Relaxed structures: Ag2CO3

In Ag2CO3, every Ag atom was replaced by Na, K or Au. Each began in the structure of Ag2CO3, and the atoms and the lattice relaxed within its symmetry.

Ag2CO3 (P21/m), relaxed in PBEsol (VASP):
{"group": "P2_1/m", "cell": {"a": 3.131, "b": 9.591, "c": 4.94, "beta": 95.57}, "sites": [["Ag", "4f", 0.2448, 0.5694, 0.1994], ["C", "2e", 0.182, 0.25, 0.2841], ["O", "2e", 0.0171, 0.75, 0.9609], ["O", "4f", 0.2788, 0.1335, 0.4058]]}

Na2CO3 (P21/m), relaxed in PBEsol (VASP):
{"group": "P2_1/m", "cell": {"a": 3.236, "b": 9.527, "c": 4.771, "beta": 91.8}, "sites": [["C", "2e", 0.2551, 0.75, 0.7866], ["Na", "4f", 0.2536, 0.1032, 0.7138], ["O", "2e", 0.2324, 0.75, 0.0591], ["O", "4f", 0.2674, 0.6318, 0.6528]]}

Na2CO3 (P21/m), relaxed in r2SCAN (VASP):
{"group": "P2_1/m", "cell": {"a": 3.208, "b": 9.495, "c": 4.716, "beta": 94.57}, "sites": [["C", "2e", 0.2556, 0.75, 0.7886], ["Na", "4f", 0.2673, 0.1035, 0.7147], ["O", "2e", 0.1998, 0.75, 0.0588], ["O", "4f", 0.2855, 0.6316, 0.6564]]}

K2CO3 (P21/m), relaxed in PBEsol (VASP):
{"group": "P2_1/m", "cell": {"a": 3.688, "b": 10.593, "c": 5.063, "beta": 92.54}, "sites": [["C", "2e", 0.2604, 0.75, 0.78], ["K", "4f", 0.2522, 0.102, 0.7299], ["O", "2e", 0.2321, 0.75, 0.0356], ["O", "4f", 0.2754, 0.6432, 0.6543]]}

K2CO3 (P21/m), relaxed in r2SCAN (VASP):
{"group": "P2_1/m", "cell": {"a": 3.688, "b": 10.636, "c": 4.995, "beta": 96.36}, "sites": [["C", "2e", 0.2921, 0.75, 0.7842], ["K", "4f", 0.242, 0.1011, 0.7344], ["O", "2e", 0.2197, 0.75, 0.0327], ["O", "4f", 0.3305, 0.6437, 0.6628]]}

Au2CO3 (P21/m), relaxed in r2SCAN (VASP):
{"group": "P2_1/m", "cell": {"a": 3.087, "b": 9.397, "c": 5.734, "beta": 97.86}, "sites": [["Au", "4f", 0.2049, 0.5675, 0.1924], ["C", "2e", 0.1602, 0.25, 0.2392], ["O", "2e", 0.0646, 0.75, 0.9774], ["O", "4f", 0.2684, 0.1337, 0.3475]]}

K2CO3 (P21/m), held on the lattice of Ag2CO3, relaxed in PBEsol (VASP):
{"group": "P2_1/m", "cell": {"a": 3.131, "b": 9.591, "c": 4.94, "beta": 95.57}, "sites": [["C", "2e", 0.0096, 0.25, 0.2184], ["K", "4f", 0.4346, 0.5812, 0.2518], ["O", "2e", 0.1198, 0.25, 0.9735], ["O", "4f", 0.0466, 0.6325, 0.6629]]}

K2CO3 (P21/m), held on the lattice of Ag2CO3, relaxed in r2SCAN (VASP):
{"group": "P2_1/m", "cell": {"a": 3.174, "b": 9.66, "c": 4.907, "beta": 93.66}, "sites": [["C", "2e", 0.0075, 0.25, 0.2135], ["K", "4f", 0.4437, 0.5807, 0.2528], ["O", "2e", 0.0986, 0.25, 0.962], ["O", "4f", 0.0396, 0.6335, 0.665]]}
